Relaxed structures: Sr2IrO3

The outermost plane of Ir on both faces of a (100) film of Sr2IrO3 was replaced by Co, Cu or Rh. The film has 24 atoms in its cell. They relaxed, at the in-plane lattice that an earlier step gave it.

A (100) film of Sr2IrO3, about 7 Å thick (on the ordered crystal's own axes), relaxed in PBEsol:
24
Lattice="12.8418 0 0 0 3.8038 0 0 0 18.4541" pbc="T T F"
Sr 2.117 1.902 6.576
Sr 10.725 1.902 6.576
O 6.421 0 6.692
Ir 6.421 1.902 6.73
O 4.374 1.902 6.823
O 8.468 1.902 6.823
Ir 0 0 7.964
O 2.078 0 8.069
O 10.763 0 8.069
O 0 1.902 8.167
Sr 4.558 0 8.364
Sr 8.284 0 8.364
Sr 1.863 1.902 10.09
Sr 10.979 1.902 10.09
O 6.421 0 10.287
O 4.342 1.902 10.385
O 8.499 1.902 10.385
Ir 6.421 1.902 10.49
O 2.047 0 11.631
O 10.795 0 11.631
Ir 0 0 11.724
O 0 1.902 11.762
Sr 4.304 0 11.878
Sr 8.537 0 11.878

A (100) film of Sr2IrO3, about 7 Å thick (on the ordered crystal's own axes), relaxed in r2SCAN:
24
Lattice="12.8418 0 0 0 3.8038 0 0 0 18.4541" pbc="T T F"
Sr 2.109 1.902 6.545
Sr 10.733 1.902 6.545
O 6.421 0 6.649
Ir 6.421 1.902 6.679
O 4.368 1.902 6.789
O 8.473 1.902 6.789
Ir 0 0 7.947
O 2.086 0 8.07
O 10.756 0 8.07
O 0 1.902 8.16
Sr 4.561 0 8.356
Sr 8.281 0 8.356
Sr 1.86 1.902 10.098
Sr 10.982 1.902 10.098
O 6.421 0 10.294
O 4.335 1.902 10.384
O 8.507 1.902 10.384
Ir 6.421 1.902 10.507
O 2.052 0 11.665
O 10.789 0 11.665
Ir 0 0 11.775
O 0 1.902 11.805
Sr 4.312 0 11.909
Sr 8.529 0 11.909

A (100) film of Sr2IrO3, about 7 Å thick (on the ordered crystal's own axes), with Co for the outermost Ir, spin-polarized, relaxed in PBEsol:
24
Lattice="12.8418 0 0 0 3.8038 0 0 0 18.3005" pbc="T T F"
Sr 2.246 1.902 6.444
Sr 10.595 1.902 6.444
Co 6.421 1.902 6.71
O 6.421 0 6.786
O 4.535 1.902 6.887
O 8.307 1.902 6.887
Ir 0 0 7.813
O 2.087 0 7.905
O 10.755 0 7.905
O 0 1.902 7.898
Sr 4.621 0 8.355
Sr 8.221 0 8.355
Sr 1.8 1.902 9.946
Sr 11.042 1.902 9.946
O 6.421 0 10.402
O 4.334 1.902 10.395
O 8.508 1.902 10.395
Ir 6.421 1.902 10.487
O 1.886 0 11.414
O 10.956 0 11.414
O 0 1.902 11.514
Co 0 0 11.591
Sr 4.175 0 11.856
Sr 8.667 0 11.856

A (100) film of Sr2IrO3, about 7 Å thick (on the ordered crystal's own axes), with Co for the outermost Ir, spin-polarized, relaxed in r2SCAN (doubtful):
24
Lattice="12.8418 0 0 0 3.8038 0 0 0 18.3005" pbc="T T F"
Sr 2.244 1.902 6.409
Sr 10.598 1.902 6.409
Co 6.421 1.902 6.646
O 6.421 0 6.722
O 4.522 1.902 6.872
O 8.319 1.902 6.872
Ir 0 0 7.818
O 2.097 0 7.906
O 10.745 0 7.906
O 0 1.902 7.879
Sr 4.609 0 8.35
Sr 8.233 0 8.35
Sr 1.812 1.902 9.951
Sr 11.03 1.902 9.951
O 6.421 0 10.422
O 4.324 1.902 10.395
O 8.518 1.902 10.395
Ir 6.421 1.902 10.483
O 1.898 0 11.429
O 10.943 0 11.429
O 0 1.902 11.578
Co 0 0 11.654
Sr 4.177 0 11.891
Sr 8.665 0 11.891

A (100) film of Sr2IrO3, about 7 Å thick (on the ordered crystal's own axes), with Cu for the outermost Ir, spin-polarized, relaxed in PBEsol:
24
Lattice="12.8418 0 0 0 3.8038 0 0 0 18.3005" pbc="T T F"
Sr 2.28 1.902 6.409
Sr 10.562 1.902 6.409
Cu 6.421 1.902 6.751
O 6.421 0 6.938
O 4.482 1.902 6.899
O 8.36 1.902 6.899
Ir 0 0 7.764
O 0 1.902 7.813
O 2.071 0 7.856
O 10.771 0 7.856
Sr 4.59 0 8.363
Sr 8.252 0 8.363
Sr 1.831 1.902 9.938
Sr 11.01 1.902 9.938
O 4.35 1.902 10.444
O 8.491 1.902 10.444
O 6.421 0 10.488
Ir 6.421 1.902 10.536
O 1.939 0 11.402
O 10.903 0 11.402
O 0 1.902 11.362
Cu 0 0 11.549
Sr 4.141 0 11.891
Sr 8.701 0 11.891

A (100) film of Sr2IrO3, about 7 Å thick (on the ordered crystal's own axes), with Cu for the outermost Ir, spin-polarized, relaxed in r2SCAN (doubtful):
24
Lattice="12.8418 0 0 0 3.8038 0 0 0 18.3005" pbc="T T F"
Sr 2.279 1.902 6.372
Sr 10.563 1.902 6.372
Cu 6.421 1.902 6.714
O 6.421 0 6.91
O 4.488 1.902 6.876
O 8.354 1.902 6.876
Ir 0 0 7.76
O 0 1.902 7.804
O 2.079 0 7.853
O 10.763 0 7.853
Sr 4.588 0 8.364
Sr 8.254 0 8.364
Sr 1.833 1.902 9.937
Sr 11.008 1.902 9.937
O 4.342 1.902 10.447
O 8.5 1.902 10.447
O 6.421 0 10.496
Ir 6.421 1.902 10.54
O 1.933 0 11.425
O 10.909 0 11.425
O 0 1.902 11.391
Cu 0 0 11.587
Sr 4.142 0 11.929
Sr 8.7 0 11.929

A (100) film of Sr2IrO3, about 7 Å thick (on the ordered crystal's own axes), with Rh for the outermost Ir, spin-polarized, relaxed in PBEsol:
24
Lattice="12.8418 0 0 0 3.8038 0 0 0 18.3005" pbc="T T F"
Sr 2.139 1.902 6.486
Sr 10.703 1.902 6.486
O 6.421 0 6.666
Rh 6.421 1.902 6.682
O 4.369 1.902 6.799
O 8.473 1.902 6.799
Ir 0 0 7.883
O 2.07 0 7.97
O 10.771 0 7.97
O 0 1.902 8.05
Sr 4.561 0 8.287
Sr 8.28 0 8.287
Sr 1.86 1.902 10.013
Sr 10.982 1.902 10.013
O 6.421 0 10.25
O 4.35 1.902 10.33
O 8.491 1.902 10.33
Ir 6.421 1.902 10.417
O 2.052 0 11.501
O 10.79 0 11.501
Rh 0 0 11.619
O 0 1.902 11.634
Sr 4.282 0 11.815
Sr 8.56 0 11.815
